Orthorhombic LuNiZn from first principles

The starting structure is that of LuRhZn (Pnma), with Rh replaced by Ni.

VASP relaxed the atoms and the lattice in PBE, with PBE PAW potentials (Ni_pv, Zn, Lu_3), a 520 eV cutoff, Gaussian smearing of 0.1 eV and 4×7×4 k-points along the computed cell's own vectors. The spins are collinear and spin–orbit coupling is left out, so no moment has an orbital part. An atom's moment is the part within a sphere round it, so the atoms' moments needn't add up to the cell's.

Computing times, on virtual CPUs of a shared Intel Xeon server
Method | k-points | Work | Runs | Total CPU time
PBE (VASP) | 4×7×4 | 1 cell of 12 atoms, relaxed | 7 | 14 h
A total includes any relaxation, mostly from another method's geometry, and further runs for band edges, spin states, other properties or references, whose cells and meshes can differ.

The PBE formation energy is against the pure elements, each relaxed by the same method, and has no fitted corrections. In a test on known compounds, such values lay typically 0.05 eV per atom from measured enthalpies, and over 0.18 in one case of ten. It doesn't show whether the crystal is stable against other compounds.

The crystal is orthorhombic, Pnma (No. 62), with a = 6.652 Å, b = 3.862 Å, c = 7.908 Å. These and the sites are of the conventional cell, and the computed one has 12 atoms.

Element | Site | Position | Spin moment in PBE (μB)
Ni | 4c | 0.2468, 3/4, 0.1272 | 0.00
Zn | 4c | 0.1374, 1/4, 0.9395 | 0.00
Lu | 4c | 0.0417, 1/4, 0.3168 | 0.00

Net spin moment of the 12-atom cell: PBE gives 0.00 μB
Formation energy: PBE gives −0.497 eV/atom
Volume: PBE gives 16.93 Å³ per atom

In PBE the state given has no atom with a moment of 0.1 μB or more, and no gap or one of under 0.1 eV. Its spins started with sizes of 1.5 μB on Ni. The crystal was first relaxed from a start with parallel spins, and two other patterns of signs were then tried at that geometry. Both ended with much the same moments as the first. An order that wasn't tried may lie lower. The relaxation kept the symmetry of the atoms and their starting spins. Any distortions of under 0.02 Å were then averaged out.